Relaxed structures: WMo3Se2Te6

One point defect at a time was put into WMo3Se2Te6: Se vacancy; Te interstitial; H interstitial. The perfect cell has 24 atoms. Its lattice was held, and the atoms relaxed.

WMo3Se2Te6 (Pmm2), relaxed in rev-vdW-DF2 (VASP):
{"group": "Pmm2", "cell": {"a": 3.478, "b": 13.89, "c": 6.02}, "sites": [["Mo", "1b", 0, 0.5, 0.6774], ["Mo", "1c", 0.5, 0, 0.8322], ["Mo", "1d", 0.5, 0.5, 0.1541], ["Se", "2h", 0.5, 0.3812, 0.8311], ["Te", "2g", 0, 0.1331, 0.669], ["Te", "2g", 0, 0.3701, 0.3339], ["Te", "2h", 0.5, 0.1321, 0.166], ["W", "1a", 0, 0, 0.3362]]}

A neutral Se vacancy in WMo3Se2Te6 (Pmm2), 24-atom cell, relaxed in rev-vdW-DF2 (VASP):
23
Lattice="-3.4777 0 -6.0202 3.4777 0 -6.0202 0 -13.8899 0" pbc="T T T"
W 0.001 -13.888 -10.009
Te -0.03 -8.732 -10.025
Te 0.001 -5.153 -10.041
Te -0.001 -12.038 -8.007
Te 0.002 -1.847 -8.006
Mo 0.025 -6.955 -7.931
Se -1.739 -8.589 -7.073
Se 1.739 -8.603 -7.058
Mo 1.739 -13.885 -7.024
Se -1.739 -5.302 -7.026
Mo -1.739 0 -7.024
Mo 1.739 -6.95 -5.174
Mo -1.739 -6.95 -5.096
Te -1.739 -12.054 -5.014
Te 1.739 -12.053 -5.013
Te -1.739 -1.833 -5.013
Te 1.739 -1.829 -5.014
W -0.001 -13.888 -3.989
Te 0.03 -8.732 -4.005
Te -0.001 -5.153 -4.021
Te 0.001 -12.038 -1.986
Te -0.002 -1.847 -1.986
Mo -0.025 -6.955 -1.911

A neutral Te interstitial in WMo3Se2Te6 (Pmm2), 24-atom cell, relaxed in rev-vdW-DF2 (VASP):
25
Lattice="-3.4777 0 -6.0202 3.4777 0 -6.0202 0 -13.8899 0" pbc="T T T"
Te -0.056 -9.101 -11.188
Te -0.035 -5.485 -11.171
W 0.041 -13.663 -9.297
Mo -0.014 -7.365 -9.14
Se -1.772 -8.991 -8.176
Se 1.655 -9.007 -8.153
Se -1.875 -5.931 -8.242
Se 1.717 -5.71 -8.222
Te -0.728 -3.667 -7.709
Te 0.04 -11.925 -7.167
Te 0.109 -1.234 -7.095
Mo -1.795 -7.35 -6.202
Mo 1.702 -7.298 -6.246
Mo -1.815 -13.638 -6.075
Mo 1.926 -13.58 -6.065
Te -0.028 -9.115 -5.215
Te -0.059 -5.525 -5.119
Te 1.784 -1.671 -4.168
Te -1.676 -11.834 -4.105
Te 1.746 -11.825 -4.081
Te -1.705 -1.704 -4.147
W 0.036 -13.731 -3.124
Mo -0.116 -7.453 -3.122
Te 0.061 -11.802 -1.178
Te 0.034 -1.671 -1.095

A neutral H interstitial in WMo3Se2Te6 (Pmm2), 24-atom cell, relaxed in rev-vdW-DF2 (VASP):
{"group": "Amm2", "cell": {"a": 13.89, "b": 6.955, "c": 12.04}, "sites": [["H", "2a", 0, 0, 0.9924], ["Mo", "2b", 0.5, 0, 0.1534], ["Mo", "2b", 0.5, 0, 0.6531], ["Mo", "4d", 0, 0.2432, 0.075], ["Mo", "4e", 0.5, 0.2498, 0.9167], ["Se", "8f", 0.3806, 0.2498, 0.0774], ["Te", "4c", 0.131, 0, 0.6598], ["Te", "4c", 0.137, 0, 0.1615], ["Te", "4c", 0.3705, 0, 0.8257], ["Te", "4c", 0.3708, 0, 0.3259], ["Te", "8f", 0.1362, 0.2461, 0.4094], ["W", "2a", 0, 0, 0.3258], ["W", "2a", 0, 0, 0.8311]]}
